Relaxed structures: TiS2

In TiS2, one Ti atom in 9 was replaced by Al, Ta or Bi. All runs used one cell of 27 atoms, in which the atoms and the lattice relaxed.

Al substituting for Ti in TiS2 (P-3m1), 1 in 9, relaxed in r2SCAN+D3(BJ) (VASP):
{"group": "R-3m", "cell": {"a": 10.219, "c": 16.86}, "sites": [["Al", "3a", 0, 0, 0], ["S", "18h", 0.1106, 0.2212, 0.918], ["S", "18h", 0.1108, 0.2216, 0.5834], ["S", "18h", 0.1109, 0.5555, 0.9168], ["Ti", "6c", 0, 0, 0.3324], ["Ti", "18f", 0, 0.3319, 0]]}

Al substituting for Ti in TiS2 (P-3m1), 1 in 9, relaxed in PBE+D3(BJ) (GPAW):
{"group": "R-3m", "cell": {"a": 10.112, "c": 16.441}, "sites": [["Al", "3a", 0, 0, 0], ["S", "18h", 0.1109, 0.2218, 0.5798], ["S", "18h", 0.1109, 0.2219, 0.9146], ["S", "18h", 0.1111, 0.2222, 0.2467], ["Ti", "6c", 0, 0, 0.3329], ["Ti", "18f", 0, 0.3326, 0]]}

Al substituting for Ti in TiS2 (P-3m1), 1 in 9, relaxed in rev-vdW-DF2 (CP2K):
{"group": "R-3m", "cell": {"a": 10.185, "c": 16.79}, "sites": [["Al", "3a", 0, 0, 0], ["S", "18h", 0.1108, 0.5554, 0.5833], ["S", "18h", 0.1108, 0.2217, 0.582], ["S", "18h", 0.1111, 0.2222, 0.2488], ["Ti", "6c", 0, 0, 0.3328], ["Ti", "18f", 0, 0.3326, 0]]}

Ta substituting for Ti in TiS2 (P-3m1), 1 in 9, relaxed in r2SCAN+D3(BJ) (VASP):
{"group": "R-3m", "cell": {"a": 10.195, "c": 17.153}, "sites": [["S", "18h", 0.1099, 0.5549, 0.5832], ["S", "18h", 0.1106, 0.5553, 0.2508], ["S", "18h", 0.1109, 0.2217, 0.251], ["Ta", "3a", 0, 0, 0], ["Ti", "6c", 0, 0, 0.335], ["Ti", "18f", 0, 0.3361, 0]]}

Ta substituting for Ti in TiS2 (P-3m1), 1 in 9, relaxed in PBE+D3(BJ) (GPAW):
{"group": "R-3m", "cell": {"a": 10.075, "c": 16.672}, "sites": [["S", "18h", 0.1092, 0.5546, 0.5793], ["S", "18h", 0.1107, 0.5554, 0.247], ["S", "18h", 0.1109, 0.2218, 0.2472], ["Ta", "3a", 0, 0, 0], ["Ti", "6c", 0, 0, 0.3348], ["Ti", "18f", 0, 0.3358, 0]]}

Ta substituting for Ti in TiS2 (P-3m1), 1 in 9, relaxed in rev-vdW-DF2 (CP2K):
{"group": "R-3m", "cell": {"a": 10.146, "c": 17.057}, "sites": [["S", "18h", 0.1098, 0.5549, 0.5818], ["S", "18h", 0.1107, 0.5553, 0.2493], ["S", "18h", 0.1109, 0.2218, 0.2495], ["Ta", "3a", 0, 0, 0], ["Ti", "6c", 0, 0, 0.335], ["Ti", "18f", 0, 0.3361, 0]]}

Bi substituting for Ti in TiS2 (P-3m1), 1 in 9, relaxed in r2SCAN+D3(BJ) (VASP):
{"group": "R-3m", "cell": {"a": 10.439, "c": 16.899}, "sites": [["Bi", "3a", 0, 0, 0], ["S", "18h", 0.0868, 0.5434, 0.5818], ["S", "18h", 0.1092, 0.2185, 0.2519], ["S", "18h", 0.1111, 0.5555, 0.2504], ["Ti", "6c", 0, 0, 0.3373], ["Ti", "18f", 0, 0.3396, 0]]}

Bi substituting for Ti in TiS2 (P-3m1), 1 in 9, relaxed in PBE+D3(BJ) (GPAW):
{"group": "R-3m", "cell": {"a": 10.346, "c": 16.376}, "sites": [["Bi", "3a", 0, 0, 0], ["S", "18h", 0.0851, 0.5426, 0.5777], ["S", "18h", 0.1091, 0.2182, 0.2479], ["S", "18h", 0.111, 0.5555, 0.2469], ["Ti", "6c", 0, 0, 0.3365], ["Ti", "18f", 0, 0.34, 0]]}

Bi substituting for Ti in TiS2 (P-3m1), 1 in 9, relaxed in rev-vdW-DF2 (CP2K):
{"group": "R-3m", "cell": {"a": 10.438, "c": 16.756}, "sites": [["Bi", "3a", 0, 0, 0], ["S", "18h", 0.0821, 0.541, 0.5795], ["S", "18h", 0.1091, 0.2182, 0.2507], ["S", "18h", 0.111, 0.5555, 0.2489], ["Ti", "6c", 0, 0, 0.3366], ["Ti", "18f", 0, 0.339, 0]]}
